Relaxed structures: VSiC2

In VSiC2, every V atom was replaced by Ti, Nb, Ta or W. Each began in the structure of VSiC2, and the atoms and the lattice relaxed within its symmetry.

VSiC2 (P-4m2), spin-polarized, relaxed in PBE:
{"group": "P-4m2", "cell": {"a": 3.13, "c": 4.565}, "sites": [["C", "2g", 0, 0.5, 0.2605], ["Si", "1d", 0, 0, 0.5], ["V", "1b", 0.5, 0.5, 0]]}

TaSiC2 (P-4m2), held on the lattice of VSiC2, relaxed in PBE:
{"group": "P-4m2", "cell": {"a": 3.13, "c": 4.565}, "sites": [["C", "2g", 0, 0.5, 0.2816], ["Si", "1d", 0, 0, 0.5], ["Ta", "1b", 0.5, 0.5, 0]]}
